Computed properties of Co3Ni5Ge4 (P3m1)

The starting structure is that of Ni2Ge (P6_3/mmc), with 3/8 of the Ni replaced by Co in one ordered arrangement.

We optimised the atoms and lattice with plane-wave r2SCAN in VASP, keeping the symmetry. For comparison we relaxed it with PBEsol (VASP) and the machine-learned potential SevenNet-l3i5.

Computing times, on virtual CPUs of a shared Intel Xeon server
Method | k-points | One run
r2SCAN (VASP) | 10×10×3 | not given
PBEsol (VASP) | 10×10×3 | not given
revTPSS (VASP) | 10×10×3 | not given
SevenNet-l3i5 | n/a | under 1 s on 1 CPU
PBEsol+DMFT (w2dynamics) | 12×12×4 | 20 min on 16 CPUs
One run is the wall time to compute the 12-atom cell from scratch, at fixed geometry with those k-points, plus any analysis of its bands, orbitals and charges, which differs between methods. DMFT's k-points and times are for primitive cells, which can have fewer atoms, and one run covers its bands and all the iterations of its loop.

A machine-learned potential finds that this structure, once disturbed, distorts and gains at least 34 meV per atom. The properties listed below are for a state with no moment on Co or Ni. The density of states is a broadened average over interpolated bands, and can be 20% or more from the value at the Fermi level itself. A review of the runs doubts the density of states and formation energy from r2SCAN (VASP) and revTPSS (VASP), as a missing or small moment may come from starting with too little spin, or none.

The crystal is trigonal (P3m1). Its primitive cell in POSCAR format:
Co3Ni5Ge4
1.0
3.9619 0 0
-1.981 3.4311 0
0 0 10.0438
Co Ni Ge
3 5 4
Direct
0 0 0.9993
0 0 0.25
0.3333 0.6667 0.8724
0.6667 0.3333 0.1263
0.3333 0.6667 0.379
0.6667 0.3333 0.6224
0 0 0.5002
0 0 0.7492
0.6667 0.3333 0.3691
0.3333 0.6667 0.1211
0.6667 0.3333 0.8807
0.3333 0.6667 0.6304

At 0 K, SevenNet-l3i5 finds it unstable, with imaginary vibration in a supercell of 48 atoms (down to 55i cm⁻¹).

Method | Formation energy (eV/atom) | Volume per atom (Å³) | Bulk modulus (GPa) | Density of states within 0.4 eV of E_F (states/eV per atom)
r2SCAN | −0.126 | 11.38 | n/a | 0.73
PBEsol | −0.279 | 11.30 | n/a | 0.76
SevenNet-l3i5 | −0.244 | 11.75 | 180 | n/a

It has no band gap in r2SCAN, and the states at the Fermi level are mainly Co d and Ni d. Dynamical mean-field theory (PBEsol+DMFT in w2dynamics; U = 7.3 eV and J = 0.88 eV on Co d; U = 8.5 eV and J = 0.93 eV on Ni d) describes the paramagnet at 600 K. Such results depend on U and J. The paramagnet is a Fermi liquid. It has a mass enhancement of 1.5 and no large unscreened d moment.